Relaxed structures: HfTi3N4

In HfTi3N4, a fraction x of the Hf atoms was replaced by Zr. Every composition used one cell of 16 atoms with 2 of these sites, and the atoms and the lattice relaxed.

HfTi3N4 (Pmmm), relaxed in r2SCAN (VASP):
{"group": "Pmmm", "cell": {"a": 3.064, "b": 4.32, "c": 6.112}, "sites": [["Hf", "1f", 0.5, 0.5, 0], ["N", "1b", 0.5, 0, 0], ["N", "1d", 0.5, 0, 0.5], ["N", "2r", 0, 0.5, 0.2554], ["Ti", "1h", 0.5, 0.5, 0.5], ["Ti", "2q", 0, 0, 0.2637]]}

HfZrTi6N8 (Fmmm), relaxed in PBEsol (Quantum ESPRESSO):
{"group": "Fmmm", "cell": {"a": 6.081, "b": 8.61, "c": 12.154}, "sites": [["Hf", "4a", 0, 0, 0], ["N", "8c", 0, 0.25, 0.25], ["N", "8h", 0, 0.2482, 0], ["N", "16n", 0.2477, 0, 0.1303], ["Ti", "8i", 0, 0, 0.2503], ["Ti", "16j", 0.25, 0.25, 0.1303], ["Zr", "4b", 0, 0, 0.5]]}

ZrTi3N4 (Pmmm), relaxed in r2SCAN (VASP):
{"group": "Pmmm", "cell": {"a": 3.068, "b": 4.348, "c": 6.14}, "sites": [["N", "1b", 0.5, 0, 0], ["N", "1d", 0.5, 0, 0.5], ["N", "2r", 0, 0.5, 0.2621], ["Ti", "1h", 0.5, 0.5, 0.5], ["Ti", "2q", 0, 0, 0.2609], ["Zr", "1f", 0.5, 0.5, 0]]}

ZrTi3N4 (Pmmm), relaxed in PBEsol (Quantum ESPRESSO):
{"group": "Pmmm", "cell": {"a": 3.042, "b": 4.314, "c": 6.089}, "sites": [["N", "1b", 0.5, 0, 0], ["N", "1d", 0.5, 0, 0.5], ["N", "2r", 0, 0.5, 0.263], ["Ti", "1h", 0.5, 0.5, 0.5], ["Ti", "2q", 0, 0, 0.2599], ["Zr", "1f", 0.5, 0.5, 0]]}
